Relaxed structures: YInGa4N6

The amount of C in YInGa4N6 was varied, by putting it in place of one N atom (site 3 of 4) in cells of 36 and 12 atoms. In each cell the atoms and the lattice relaxed.

YInGa4N6 (Cm), relaxed in PBEsol (VASP):
{"group": "Cm", "cell": {"a": 5.797, "b": 10.071, "c": 5.283, "beta": 90.08}, "sites": [["Ga", "4b", 0.1635, 0.1704, 0.5103], ["Ga", "4b", 0.3385, 0.3266, 0.0066], ["In", "2a", 0.3197, 0, 0.0132], ["N", "2a", 0.1921, 0.5, 0.0878], ["N", "2a", 0.2947, 0, 0.6021], ["N", "4b", 0.1531, 0.1803, 0.1404], ["N", "4b", 0.3538, 0.3119, 0.6401], ["Y", "2a", 0.1758, 0.5, 0.5261]]}

C substituting for N (site 3 of 4) in YInGa4N6 (Cm), 5.56% C, spin-polarized, relaxed in PBEsol (VASP):
36
Lattice="-5.8208 0 -5.2675 -2.9034 -5.0635 5.26 -2.9034 5.0635 5.26" pbc="T T T"
Ga -6.768 -1.73 -2.582
Ga -6.768 1.73 -2.582
Y -3.912 0 -2.396
N -7.542 0 -2.13
Ga -4.884 -1.774 0.03
In -7.691 0 0.047
Ga -4.884 1.774 0.03
Ga -7.792 -3.281 0.061
In -1.809 0 0.091
Ga -7.792 3.281 0.061
N -4.007 0 0.381
N -6.709 -1.789 0.727
N -6.709 1.789 0.727
Ga -3.853 -3.336 2.688
Ga -6.766 -1.716 2.679
Y -3.933 0 2.72
Ga -6.766 1.716 2.679
Ga -3.853 3.336 2.688
Y -9.748 0 2.774
N -7.527 0 3.166
N -4.959 -1.895 3.348
N -4.959 1.895 3.348
N -2.055 -3.151 3.373
N -7.871 -3.149 3.354
N -7.871 3.149 3.354
N -2.055 3.151 3.373
Ga -4.88 -1.747 5.287
Ga -4.88 1.747 5.287
In -7.676 0 5.358
C -9.85 0 5.672
N -4.029 0 5.722
N -3.811 -3.207 5.998
N -6.693 -1.831 5.995
N -6.693 1.831 5.995
N -3.811 3.207 5.998
N -7.496 0 8.439

C substituting for N (site 3 of 4) in YInGa4N6 (Cm), 16.7% C, spin-polarized, relaxed in PBEsol (VASP):
12
Lattice="-0.0074 0 -5.2232 -5.8638 0 -0.0081 -2.9319 5.1046 -0.004" pbc="T T T"
Ga -4.944 1.792 -5.177
Ga -2.012 3.312 -5.173
In -1.872 0 -5.121
C -4.063 0 -4.859
N -6.777 1.841 -4.516
N -3.845 3.263 -4.512
Ga -6.82 1.735 -2.568
Ga -3.889 3.37 -2.564
Y -3.952 0 -2.367
N -1.698 0 -2.096
N -5.015 1.941 -1.911
N -2.083 3.163 -1.907
